Relaxed structures: BaNi2Ga2

In BaNi2Ga2, every Ga atom was replaced by Al, Si or As. Each began in the structure of BaNi2Ga2, and the atoms and the lattice relaxed within its symmetry.

BaNi2Ga2 (C2/m), relaxed in PBEsol (our DFT code):
{"group": "C2/m", "cell": {"a": 5.757, "b": 6.536, "c": 5.725, "beta": 113.33}, "sites": [["Ba", "2a", 0, 0, 0], ["Ga", "4i", 0.1311, 0.5, 0.3438], ["Ni", "4h", 0, 0.2025, 0.5]]}

BaNi2Ga2 (C2/m), relaxed in optB86b-vdW (VASP):
{"group": "C2/m", "cell": {"a": 5.857, "b": 6.482, "c": 5.805, "beta": 114.36}, "sites": [["Ba", "2a", 0, 0, 0], ["Ga", "4i", 0.13, 0.5, 0.3334], ["Ni", "4h", 0, 0.2056, 0.5]]}

BaNi2Al2 (C2/m), unstable to distortion according to a learned potential, relaxed in PBEsol (our DFT code):
{"group": "C2/m", "cell": {"a": 5.923, "b": 6.521, "c": 5.598, "beta": 114.03}, "sites": [["Al", "4i", 0.1282, 0.5, 0.3397], ["Ba", "2a", 0, 0, 0], ["Ni", "4h", 0, 0.1991, 0.5]]}

BaNi2Al2 (C2/m), unstable to distortion according to a learned potential, relaxed in optB86b-vdW (VASP):
{"group": "C2/m", "cell": {"a": 5.98, "b": 6.537, "c": 5.676, "beta": 114.34}, "sites": [["Al", "4i", 0.1289, 0.5, 0.3394], ["Ba", "2a", 0, 0, 0], ["Ni", "4h", 0, 0.2006, 0.5]]}

BaNi2Si2 (C2/m), relaxed in PBEsol (our DFT code):
{"group": "C2/m", "cell": {"a": 5.304, "b": 6.415, "c": 5.981, "beta": 110.71}, "sites": [["Ba", "2a", 0, 0, 0], ["Ni", "4h", 0, 0.2045, 0.5], ["Si", "4i", 0.1338, 0.5, 0.3625]]}

BaNi2Si2 (C2/m), relaxed in optB86b-vdW (VASP):
{"group": "C2/m", "cell": {"a": 5.359, "b": 6.45, "c": 6.008, "beta": 110.89}, "sites": [["Ba", "2a", 0, 0, 0], ["Ni", "4h", 0, 0.2043, 0.5], ["Si", "4i", 0.1333, 0.5, 0.3608]]}

BaNi2As2 (C2/m), relaxed in r2SCAN (our DFT code):
{"group": "C2/m", "cell": {"a": 5.659, "b": 6.066, "c": 6.434, "beta": 114.38}, "sites": [["As", "4i", 0.1346, 0.5, 0.3203], ["Ba", "2a", 0, 0, 0], ["Ni", "4h", 0, 0.2169, 0.5]]}

BaNi2As2 (C2/m), relaxed in PBEsol (our DFT code):
{"group": "C2/m", "cell": {"a": 5.591, "b": 6.097, "c": 6.235, "beta": 114.37}, "sites": [["As", "4i", 0.1283, 0.5, 0.3172], ["Ba", "2a", 0, 0, 0], ["Ni", "4h", 0, 0.2128, 0.5]]}

BaNi2As2 (C2/m), relaxed in optB86b-vdW (VASP):
{"group": "C2/m", "cell": {"a": 5.718, "b": 6.092, "c": 6.29, "beta": 115.27}, "sites": [["As", "4i", 0.1303, 0.5, 0.312], ["Ba", "2a", 0, 0, 0], ["Ni", "4h", 0, 0.2165, 0.5]]}

BaNi2Al2 (C2/m), held on the lattice of BaNi2Ga2, relaxed in r2SCAN (our DFT code):
{"group": "C2/m", "cell": {"a": 5.703, "b": 6.733, "c": 5.937, "beta": 112.02}, "sites": [["Al", "4i", 0.1444, 0.5, 0.3694], ["Ba", "2a", 0, 0, 0], ["Ni", "4h", 0, 0.2073, 0.5]]}

BaNi2Al2 (C2/m), held on the lattice of BaNi2Ga2, relaxed in PBEsol (our DFT code):
{"group": "C2/m", "cell": {"a": 5.757, "b": 6.536, "c": 5.725, "beta": 113.33}, "sites": [["Al", "4i", 0.1291, 0.5, 0.3424], ["Ba", "2a", 0, 0, 0], ["Ni", "4h", 0, 0.2021, 0.5]]}

BaNi2Al2 (C2/m), held on the lattice of BaNi2Ga2, relaxed in optB86b-vdW (VASP):
{"group": "C2/m", "cell": {"a": 5.858, "b": 6.485, "c": 5.8, "beta": 114.37}, "sites": [["Al", "4i", 0.1282, 0.5, 0.3382], ["Ba", "2a", 0, 0, 0], ["Ni", "4h", 0, 0.2033, 0.5]]}
